Relaxed structures: Hg4Te3Se

The amount of Sb in Hg4Te3Se was varied, by putting it in place of one Te atom in cells of 32 and 16 atoms. In each cell the atoms and the lattice relaxed.

Hg4Te3Se (P-43m), relaxed in r2SCAN (VASP):
{"group": "P-43m", "cell": {"a": 6.484}, "sites": [["Hg", "4e", 0.2576, 0.2576, 0.7424], ["Se", "1b", 0.5, 0.5, 0.5], ["Te", "3d", 0, 0, 0.5]]}

Sb substituting for Te in Hg4Te3Se (P-43m), 8.33% Sb, relaxed in r2SCAN (VASP):
{"group": "I-42m", "cell": {"a": 12.939, "c": 12.969}, "sites": [["Hg", "8i", 0.1243, 0.1243, 0.3847], ["Hg", "8i", 0.1284, 0.1284, 0.8771], ["Hg", "16j", 0.1282, 0.3692, 0.6209], ["Sb", "2b", 0, 0, 0.5], ["Se", "8i", 0.2494, 0.2494, 0.9988], ["Te", "2a", 0, 0, 0], ["Te", "4c", 0, 0.5, 0], ["Te", "16j", 0.0017, 0.2501, 0.2496]]}

Sb substituting for Te in Hg4Te3Se (P-43m), 8.33% Sb, relaxed in PBEsol (VASP):
{"group": "I-42m", "cell": {"a": 12.824, "c": 12.851}, "sites": [["Hg", "8i", 0.125, 0.125, 0.3843], ["Hg", "8i", 0.1285, 0.1285, 0.8773], ["Hg", "16j", 0.1284, 0.3697, 0.6211], ["Sb", "2b", 0, 0, 0.5], ["Se", "8i", 0.2495, 0.2495, 0.999], ["Te", "2a", 0, 0, 0], ["Te", "4c", 0, 0.5, 0], ["Te", "16j", 0.0015, 0.2499, 0.2499]]}

Sb substituting for Te in Hg4Te3Se (P-43m), 16.7% Sb, relaxed in r2SCAN (VASP):
{"group": "I-4m2", "cell": {"a": 9.17, "c": 12.872}, "sites": [["Hg", "8i", 0, 0.2507, 0.3858], ["Hg", "8i", 0, 0.2583, 0.8765], ["Sb", "2b", 0, 0, 0.5], ["Se", "4f", 0, 0.5, 0.5002], ["Te", "2a", 0, 0, 0], ["Te", "8h", 0.2472, 0.2528, 0.25]]}

Sb substituting for Te in Hg4Te3Se (P-43m), 16.7% Sb, relaxed in PBEsol (VASP):
{"group": "I-4m2", "cell": {"a": 9.07, "c": 12.804}, "sites": [["Hg", "8i", 0, 0.2513, 0.3848], ["Hg", "8i", 0, 0.2585, 0.8768], ["Sb", "2b", 0, 0, 0.5], ["Se", "4f", 0, 0.5, 0.5001], ["Te", "2a", 0, 0, 0], ["Te", "8h", 0.2473, 0.2527, 0.25]]}
